Relaxed structures: Sn3Si13

One point defect at a time was put into Sn3Si13: Si vacancy (site 1 of 13); Sn vacancy (site 2 of 3). The perfect cell has 48 atoms. Its lattice was held, and the atoms relaxed.

A neutral Si vacancy (site 1 of 13) in Sn3Si13 (R3m), 48-atom cell, relaxed in r2SCAN:
47
Lattice="-0.0001 6.9197 0 -5.9928 3.4599 -0.0001 -1.9974 1.1532 26.2141" pbc="T T T"
Si -1.993 1.156 1.501
Si -5.993 8.068 1.501
Sn -5.633 3.659 2.315
Sn -2.357 3.667 2.323
Sn -3.988 6.508 2.315
Si -5.973 3.47 4.963
Si -2.014 3.469 4.966
Si -3.994 6.898 4.963
Si -5.994 5.767 5.698
Si -1.993 5.768 5.699
Si -3.994 9.221 5.699
Si -6 5.771 8.074
Si -1.988 5.771 8.074
Si -3.995 9.216 8.074
Si -1.996 1.153 8.818
Si -3.994 4.613 8.795
Si -5.992 8.072 8.818
Sn -1.997 1.154 11.427
Sn -3.995 4.613 11.411
Sn -5.993 8.073 11.426
Si -5.99 3.461 12.453
Si -2 3.461 12.453
Si -3.995 6.917 12.453
Si -5.992 3.46 14.803
Si -1.999 3.461 14.803
Si -3.995 6.919 14.803
Si -3.995 2.306 15.549
Si -5.993 5.767 15.548
Si -1.997 5.767 15.549
Si -3.995 2.306 17.9
Si -5.993 5.767 17.897
Si -1.997 5.767 17.9
Sn -1.997 1.154 18.933
Sn -3.997 4.614 18.932
Sn -5.993 8.073 18.933
Si -1.999 1.154 21.544
Si -3.997 4.614 21.543
Si -5.994 8.074 21.544
Si -5.994 3.469 22.278
Si -1.992 3.456 22.276
Si -4.004 6.916 22.278
Si -1.979 3.449 24.651
Si -5.995 3.486 24.655
Si -4.018 6.909 24.655
Si -3.996 2.308 25.362
Si -5.997 5.769 25.45
Si -2 5.767 25.362

A neutral Si vacancy (site 1 of 13) in Sn3Si13 (R3m), 48-atom cell, relaxed in PBEsol (doubtful: it relaxed to a cell whose proportions differ from the given one's by over 8%):
47
Lattice="0.0001 6.8955 0.0002 -5.9715 3.4477 0.0003 -1.9916 1.1498 26.1619" pbc="T T T"
Si -5.972 8.046 1.509
Si -1.992 8.045 1.508
Sn -5.601 3.665 2.285
Sn -2.368 3.665 2.282
Sn -3.984 6.466 2.285
Si -5.955 3.459 4.927
Si -2.009 3.459 4.925
Si -3.983 6.876 4.927
Si -5.976 5.749 5.661
Si -1.988 5.749 5.66
Si -3.982 9.191 5.66
Si -5.982 5.752 8.036
Si -1.982 5.752 8.035
Si -3.982 9.183 8.035
Si -1.991 1.149 8.78
Si -3.981 4.597 8.753
Si -5.972 8.045 8.78
Sn -1.991 1.15 11.386
Sn -3.982 4.597 11.366
Sn -5.972 8.045 11.386
Si -5.969 3.451 12.423
Si -1.995 3.45 12.424
Si -3.982 6.892 12.423
Si -5.971 3.449 14.774
Si -1.992 3.449 14.775
Si -3.981 6.894 14.774
Si -5.972 5.746 15.52
Si -1.99 5.747 15.518
Si -3.981 9.193 15.519
Si -3.981 2.298 17.869
Si -5.972 5.746 17.871
Si -1.99 5.747 17.869
Sn -3.98 4.597 18.915
Sn -5.971 8.045 18.916
Sn -1.991 8.044 18.916
Si -3.978 4.595 21.523
Si -5.971 8.048 21.525
Si -1.993 8.043 21.525
Si -1.979 3.441 22.259
Si -5.971 3.461 22.258
Si -3.992 6.889 22.258
Si -1.961 3.431 24.634
Si -5.971 3.481 24.634
Si -4.01 6.878 24.634
Si -3.981 2.298 25.322
Si -1.99 5.746 25.322
Si -5.97 5.746 25.495

A neutral Sn vacancy (site 2 of 3) in Sn3Si13 (R3m), 48-atom cell, relaxed in r2SCAN:
47
Lattice="-0.0001 6.9197 0 -5.9928 3.4599 -0.0001 -1.9974 1.1532 26.2141" pbc="T T T"
Si -3.997 4.614 1.465
Si -5.992 8.074 1.465
Si -1.998 8.072 1.465
Sn -5.994 3.46 2.519
Sn -1.998 3.46 2.516
Sn -3.996 6.921 2.519
Si -1.998 3.46 5.135
Si -3.997 6.923 5.138
Si -5.997 10.38 5.137
Si -3.997 2.32 5.876
Si -5.985 5.762 5.875
Si -2.01 5.761 5.876
Si -3.998 2.325 8.26
Si -5.982 5.76 8.258
Si -2.015 5.76 8.26
Si -2.001 1.155 8.962
Si -4 4.616 9.023
Si -5.996 8.075 8.962
Sn -5.99 8.074 11.603
Sn -1.997 8.07 11.603
Si -5.381 3.816 12.307
Si -2.601 3.808 12.312
Si -3.998 6.212 12.307
Si -5.933 3.493 14.645
Si -2.051 3.491 14.649
Si -3.993 6.851 14.645
Si -6.013 5.778 15.413
Si -1.972 5.779 15.411
Si -3.993 9.198 15.411
Si -6.015 5.78 17.772
Si -1.972 5.78 17.77
Si -3.994 9.198 17.77
Sn -1.996 1.152 18.843
Sn -3.993 4.612 18.776
Sn -5.992 8.073 18.843
Si -3.994 4.612 21.417
Si -1.997 1.153 21.455
Si -5.992 8.073 21.455
Si -5.987 3.462 22.189
Si -2.001 3.462 22.19
Si -3.994 6.914 22.189
Si -5.99 3.461 24.568
Si -2 3.461 24.568
Si -3.995 6.917 24.568
Si -5.994 5.767 25.321
Si -1.996 5.767 25.321
Si -3.995 9.225 25.321

A neutral Sn vacancy (site 2 of 3) in Sn3Si13 (R3m), 48-atom cell, relaxed in PBEsol:
47
Lattice="0.0001 6.8955 0.0002 -5.9715 3.4477 0.0003 -1.9916 1.1498 26.1619" pbc="T T T"
Si -3.982 4.598 1.481
Si -5.971 8.046 1.475
Si -1.991 8.044 1.474
Sn -1.988 3.446 2.546
Sn -3.981 6.899 2.549
Sn -5.975 10.342 2.549
Si -1.986 3.445 5.168
Si -3.982 6.903 5.17
Si -5.979 10.34 5.17
Si -3.982 2.318 5.913
Si -5.957 5.738 5.913
Si -2.008 5.737 5.913
Si -3.983 2.339 8.299
Si -5.94 5.728 8.298
Si -2.026 5.727 8.299
Si -1.992 1.15 8.958
Si -5.973 8.046 8.958
Si -3.983 4.598 9.193
Sn -1.99 1.149 11.592
Sn -5.971 8.044 11.592
Si -5.322 3.824 12.217
Si -2.639 3.822 12.22
Si -3.982 6.145 12.217
Si -5.915 3.48 14.554
Si -2.046 3.48 14.556
Si -3.981 6.83 14.554
Si -5.995 5.76 15.325
Si -1.965 5.76 15.324
Si -3.981 9.165 15.324
Si -5.999 5.762 17.688
Si -1.964 5.762 17.687
Si -3.981 9.163 17.687
Sn -3.981 4.597 18.709
Sn -1.99 1.149 18.786
Sn -5.971 8.045 18.786
Si -1.991 1.149 21.4
Si -3.981 4.597 21.355
Si -5.972 8.045 21.4
Si -5.966 3.452 22.137
Si -1.996 3.451 22.137
Si -3.982 6.889 22.137
Si -1.994 3.45 24.52
Si -5.97 3.451 24.519
Si -3.982 6.892 24.519
Si -5.973 5.747 25.279
Si -1.99 5.748 25.275
Si -3.982 9.193 25.275
